SnGaSiN3 (Cc)

SnGaSiN3 was built from ZnGaSiN3 (Cc; itself made from InAl2N3 by substitution) by replacing Zn by Sn.

VASP relaxed the cell in r2SCAN, with PBE PAW potentials (N, Si, Ga_d, Sn_d), a 520 eV cutoff, Gaussian smearing of 0.02 eV. That geometry also served for the hybrid HSE06 (VASP). A copy was also relaxed with PBEsol (VASP).

Computing times, on virtual CPUs of a shared Intel Xeon server
Method | k-points | One run
r2SCAN (VASP) | 5×5×5 | not given
PBEsol (VASP) | 5×5×5 | not given
MS2 (GPAW) | 5×5×5 | 10 min on 8 CPUs
SCAN+rVV10 (VASP) | 5×5×5 | not given
DD-r2SCANH (VASP) | 3×3×3 | not given
HSE06 (VASP) | 3×3×3 | not given
HSE06+BSE (VASP) | 5×5×5 | not given
One run is the wall time to compute the 12-atom cell from scratch, at fixed geometry with those k-points, plus any analysis of its bands, orbitals and charges, which differs between methods. One run of DD-r2SCANH (VASP) leaves out the run for its permittivity. The time of a method with +BSE in its name includes its semilocal bands and screening, but not the run whose gap it borrows.

An atom moved by 1.1 Å as the cell relaxed, so its bonds may not be those that it was built with. Optical values are for the mean permittivity over polarisations, from direct transitions, broadened by 0.1 eV or more, and lack excitons, local fields and phonons. They have a k-mesh of their own (8×8×8), which can leave them a few per cent off. For HSE06 they come from the transitions of r2SCAN, all moved by the difference between the direct gaps, which can jump by a few tenths of an eV where that gap changes its k-point or its bands. The onset of absorption is not the band gap. In tests on known crystals, it was typically 23% too low in PBEsol and 8% too low in r2SCAN, but 9% too high with the hybrid HSE06.

Property | Method and value
Band gap (eV) | r2SCAN gives 2.25, HSE06 gives 2.63, PBEsol gives 1.83
Formation energy (eV/atom) | r2SCAN gives −0.532, PBEsol gives −0.532
Volume per atom (Å³) | r2SCAN gives 12.78, PBEsol gives 12.71
Onset of strong absorption (10 per μm), in eV | r2SCAN gives 2.68, HSE06 gives 3.07, PBEsol gives 2.28

In r2SCAN the gap is indirect; the valence edge is mainly N p and Sn s. Excitons were added by the Bethe-Salpeter equation (HSE06+BSE, in VASP), on r2SCAN bands moved rigidly to the gap of HSE06. The equation's k-mesh and limited bands can put its refractive index 5% off, or 10% near the absorption edge. HSE06's gap is often 1 to 3 eV too narrow in a wide-gap crystal, and about 1 eV in a thin film, which puts the excitons too low by as much, and an index up to 15% too high. In HSE06+BSE, the mean refractive index at 589 nm is 3.09.

At 0 K, the machine-learned potential MACE-MPA-0 finds no imaginary vibration in a supercell of 24 atoms.

The crystal is monoclinic (Cc). Its primitive cell in POSCAR format:
SnGaSiN3
1.0
5.0114 -2.9851 0.1016
5.0114 2.9851 0.1016
0.1087 0 5.128
N Si Sn Ga
6 2 2 2
Direct
0.7883 0.0011 0.1841
0.8024 0.5455 0.0775
0.5455 0.8024 0.5775
0.0011 0.7883 0.6841
0.2948 0.5897 0.134
0.5897 0.2948 0.634
0.7109 0.9818 0.5132
0.9818 0.7109 0.0132
0.9235 0.3952 0.502
0.3952 0.9235 0.002
0.3303 0.6366 0.5013
0.6366 0.3303 0.0013